Crystal record: Cd4Zn3S7 (Imm2)

This crystal was built from Cd4Zn3Te7 (Imm2; itself made from CdTe by substitution) by replacing Te by S.

Method
We optimised the atoms and lattice with plane-wave PBE in VASP, keeping the symmetry. For comparison we relaxed it with the machine-learned potential PET-OMAD-S+D3(BJ) and TPSS (VASP).

Computing times, on virtual CPUs of a shared server
Method | k-points | One run
PBE (VASP) | 6×6×6 | 2.7 min on 6 CPUs
TPSS (VASP) | 6×6×6 | 6.5 min on 16 CPUs
PET-OMAD-S+D3(BJ) | n/a | under 1 s on 1 CPU
One run is the wall time to compute the 14-atom cell from scratch, at fixed geometry with those k-points, plus any analysis of its bands, orbitals and charges, which differs between methods.

The formation energy's elemental references include the S8 molecule.

Structure
data_Cd4Zn3S7
_symmetry_space_group_name_H-M 'Imm2'
_symmetry_Int_Tables_number 44
_cell_length_a 4.029
_cell_length_b 28.606
_cell_length_c 5.685
_cell_angle_alpha 90
_cell_angle_beta 90
_cell_angle_gamma 90
loop_
_atom_site_label
_atom_site_fract_x
_atom_site_fract_y
_atom_site_fract_z
Zn1 0 0.0647 0.9956
Zn2 0.5 0 0.4926
Cd1 0 0.3644 0.9978
Cd2 0 0.2109 0.0005
S1 0 0.4359 0.7271
S2 0 0.1341 0.7718
S3 0 0.2875 0.771
S4 0 0 0.7301

Properties
Band gap (eV): PBE gives 1.24, TPSS gives 1.44
Formation energy (eV/atom): PBE gives −0.687, PET-OMAD-S+D3(BJ) gives −0.737
Volume per atom (Å³): PBE gives 23.40, PET-OMAD-S+D3(BJ) gives 21.56, TPSS gives 23.19
Bulk modulus (GPa): PET-OMAD-S+D3(BJ) gives 70
Harmonic-mean electron mass (m_e): PBE gives 0.138

In PBE the gap is direct; the valence edge is mainly S p; the conduction edge is mainly S s, Cd s and Zn s.

Stability
At 0 K, PET-OMAD-S+D3(BJ) finds no imaginary vibration in a supercell of 56 atoms.